Relaxed structures: CuCl2

The crystal structure of CuCl2 was changed from R-3m to fluorite, P4/mmm or C2/m. The composition was held, and the atoms and the lattice relaxed within each structure's symmetry.

CuCl2 (R-3m), spin-polarized, unstable to distortion according to a learned potential, relaxed in PBE+D3(BJ) (Quantum ESPRESSO):
{"group": "R-3m", "cell": {"a": 3.487, "c": 16.675}, "sites": [["Cl", "6c", 0, 0, 0.2528], ["Cu", "3a", 0, 0, 0]]}

CuCl2 (C2/m), spin-polarized, relaxed in PBE+D3(BJ) (Quantum ESPRESSO):
{"group": "C2/m", "cell": {"a": 6.829, "b": 3.313, "c": 6.533, "beta": 119.69}, "sites": [["Cl", "4i", 0.2279, 0.5, 0.2409], ["Cu", "2a", 0, 0, 0]]}
